Relaxed structures: Pt8Ni

Films of Pt8Ni with (001) faces were cut to different thicknesses. Each has the bulk's composition, and bare surfaces. The in-plane lattice was held at the bulk's, and all atoms relaxed.

Pt8Ni (I4/mmm), spin-polarized, relaxed in r2SCAN+rVV10:
{"group": "I4/mmm", "cell": {"a": 8.255, "c": 3.883}, "sites": [["Ni", "2a", 0, 0, 0], ["Pt", "8h", 0.1628, 0.1628, 0.5], ["Pt", "8i", 0, 0.3288, 0]]}

The (001) surface of Pt8Ni (I4/mmm), 3.9 Å film, spin-polarized, relaxed in r2SCAN:
18
Lattice="8.2875 0 0 0 8.2875 0 0 0 14.9372" pbc="T T F"
Pt 4.144 1.349 6.492
Pt 1.349 4.144 6.492
Ni 4.144 4.144 6.546
Pt 6.939 4.144 6.492
Pt 4.144 6.939 6.492
Pt 1.336 1.336 6.623
Pt 6.952 1.336 6.623
Pt 1.336 6.952 6.623
Pt 6.952 6.952 6.623
Pt 2.808 2.808 8.314
Pt 5.479 2.808 8.314
Pt 2.808 5.479 8.314
Pt 5.479 5.479 8.314
Ni 0 0 8.391
Pt 2.795 0 8.445
Pt 5.493 0 8.445
Pt 0 2.795 8.445
Pt 0 5.493 8.445

The (001) surface of Pt8Ni (I4/mmm), 3.9 Å film, spin-polarized, relaxed in PBEsol:
18
Lattice="8.2324 0 0 0 8.2324 0 0 0 14.9372" pbc="T T F"
Pt 4.116 1.351 6.509
Pt 1.351 4.116 6.509
Pt 6.881 4.116 6.509
Pt 4.116 6.881 6.509
Pt 1.334 1.334 6.607
Pt 6.898 1.334 6.607
Ni 4.116 4.116 6.579
Pt 1.334 6.898 6.607
Pt 6.898 6.898 6.607
Pt 2.782 2.782 8.331
Pt 5.45 2.782 8.331
Pt 2.782 5.45 8.331
Pt 5.45 5.45 8.331
Ni 0 0 8.358
Pt 2.765 0 8.428
Pt 5.467 0 8.428
Pt 0 2.765 8.428
Pt 0 5.467 8.428

The (001) surface of Pt8Ni (I4/mmm), 5.8 Å film, spin-polarized, relaxed in r2SCAN:
27
Lattice="8.2875 0 0 0 8.2875 0 0 0 16.8744" pbc="T T F"
Pt 1.352 1.352 6.515
Pt 6.936 1.352 6.515
Pt 1.352 6.936 6.515
Pt 6.936 6.936 6.515
Pt 4.144 1.385 6.567
Pt 1.385 4.144 6.567
Pt 6.903 4.144 6.567
Pt 4.144 6.903 6.567
Ni 4.144 4.144 6.707
Ni 0 0 8.437
Pt 2.684 0 8.437
Pt 5.604 0 8.437
Pt 0 2.684 8.437
Pt 2.775 2.775 8.437
Pt 5.512 2.775 8.437
Pt 2.775 5.512 8.437
Pt 5.512 5.512 8.437
Pt 0 5.604 8.437
Ni 4.144 4.144 10.167
Pt 4.144 1.385 10.308
Pt 1.385 4.144 10.308
Pt 6.903 4.144 10.308
Pt 4.144 6.903 10.308
Pt 1.352 1.352 10.359
Pt 6.936 1.352 10.359
Pt 1.352 6.936 10.359
Pt 6.936 6.936 10.359

The (001) surface of Pt8Ni (I4/mmm), 5.8 Å film, spin-polarized, relaxed in PBEsol:
27
Lattice="8.2324 0 0 0 8.2324 0 0 0 16.8744" pbc="T T F"
Pt 1.348 1.348 6.543
Pt 6.884 1.348 6.543
Pt 1.348 6.884 6.543
Pt 6.884 6.884 6.543
Pt 4.116 1.376 6.56
Pt 1.376 4.116 6.56
Pt 6.856 4.116 6.56
Pt 4.116 6.856 6.56
Ni 4.116 4.116 6.699
Ni 0 0 8.437
Pt 2.685 0 8.437
Pt 5.547 0 8.437
Pt 0 2.685 8.437
Pt 2.76 2.76 8.437
Pt 5.473 2.76 8.437
Pt 0 5.547 8.437
Pt 2.76 5.473 8.437
Pt 5.473 5.473 8.437
Ni 4.116 4.116 10.175
Pt 1.348 1.348 10.332
Pt 6.884 1.348 10.332
Pt 4.116 1.376 10.314
Pt 1.376 4.116 10.314
Pt 6.856 4.116 10.314
Pt 1.348 6.884 10.332
Pt 4.116 6.856 10.314
Pt 6.884 6.884 10.332

The (001) surface of Pt8Ni (I4/mmm), 7.7 Å film, spin-polarized, relaxed in r2SCAN:
36
Lattice="8.2875 0 0 0 8.2875 0 0 0 18.8116" pbc="T T F"
Pt 1.343 1.343 6.539
Pt 6.944 1.343 6.539
Pt 1.343 6.944 6.539
Pt 6.944 6.944 6.539
Pt 4.144 1.385 6.553
Pt 1.385 4.144 6.553
Ni 4.144 4.144 6.634
Pt 6.903 4.144 6.553
Pt 4.144 6.903 6.553
Pt 2.793 2.793 8.416
Pt 5.495 2.793 8.416
Pt 2.793 5.495 8.416
Pt 5.495 5.495 8.416
Ni 0 0 8.451
Pt 2.714 0 8.462
Pt 5.574 0 8.462
Pt 0 2.714 8.462
Pt 0 5.574 8.462
Pt 1.351 1.351 10.395
Pt 4.144 1.43 10.35
Pt 6.936 1.351 10.395
Pt 1.43 4.144 10.35
Ni 4.144 4.144 10.36
Pt 6.858 4.144 10.35
Pt 1.351 6.936 10.395
Pt 4.144 6.858 10.35
Pt 6.936 6.936 10.395
Ni 0 0 12.177
Pt 2.759 0 12.259
Pt 5.529 0 12.259
Pt 0 2.759 12.259
Pt 2.8 2.8 12.273
Pt 5.487 2.8 12.273
Pt 0 5.529 12.259
Pt 2.8 5.487 12.273
Pt 5.487 5.487 12.273

The (001) surface of Pt8Ni (I4/mmm), 7.7 Å film, spin-polarized, relaxed in PBEsol:
36
Lattice="8.2324 0 0 0 8.2324 0 0 0 18.8116" pbc="T T F"
Pt 1.339 1.339 6.555
Pt 6.893 1.339 6.555
Pt 4.116 1.376 6.563
Pt 1.376 4.116 6.563
Pt 6.856 4.116 6.563
Pt 1.339 6.893 6.555
Pt 4.116 6.856 6.563
Pt 6.893 6.893 6.555
Ni 4.116 4.116 6.655
Pt 2.77 2.77 8.425
Pt 5.462 2.77 8.425
Pt 2.77 5.462 8.425
Pt 5.462 5.462 8.425
Ni 0 0 8.46
Pt 2.698 0 8.463
Pt 5.534 0 8.463
Pt 0 2.698 8.463
Pt 0 5.534 8.463
Pt 4.116 1.418 10.349
Pt 1.418 4.116 10.349
Pt 6.815 4.116 10.349
Pt 4.116 6.815 10.349
Pt 1.346 1.346 10.387
Pt 6.886 1.346 10.387
Ni 4.116 4.116 10.351
Pt 1.346 6.886 10.387
Pt 6.886 6.886 10.387
Ni 0 0 12.157
Pt 2.74 0 12.249
Pt 5.492 0 12.249
Pt 0 2.74 12.249
Pt 0 5.492 12.249
Pt 2.777 2.777 12.257
Pt 5.455 2.777 12.257
Pt 2.777 5.455 12.257
Pt 5.455 5.455 12.257

The (001) surface of Pt8Ni (I4/mmm), 7.7 Å film, spin-polarized, relaxed in r2SCAN+rVV10:
36
Lattice="8.255 0 0 0 8.255 0 0 0 18.8116" pbc="T T F"
Pt 1.34 1.34 6.542
Pt 6.915 1.34 6.542
Pt 1.34 6.915 6.542
Pt 6.915 6.915 6.542
Pt 4.127 1.383 6.556
Pt 1.383 4.127 6.556
Ni 4.127 4.127 6.635
Pt 6.872 4.127 6.556
Pt 4.127 6.872 6.556
Pt 2.781 2.781 8.421
Pt 5.474 2.781 8.421
Pt 2.781 5.474 8.421
Pt 5.474 5.474 8.421
Ni 0 0 8.452
Pt 2.705 0 8.462
Pt 5.55 0 8.462
Pt 0 2.705 8.462
Pt 0 5.55 8.462
Pt 4.127 1.423 10.35
Pt 1.423 4.127 10.35
Pt 6.832 4.127 10.35
Pt 4.127 6.832 10.35
Pt 1.346 1.346 10.39
Pt 6.909 1.346 10.39
Ni 4.127 4.127 10.36
Pt 1.346 6.909 10.39
Pt 6.909 6.909 10.39
Ni 0 0 12.177
Pt 2.745 0 12.256
Pt 5.51 0 12.256
Pt 0 2.745 12.256
Pt 2.788 2.788 12.269
Pt 5.467 2.788 12.269
Pt 0 5.51 12.256
Pt 2.788 5.467 12.269
Pt 5.467 5.467 12.269
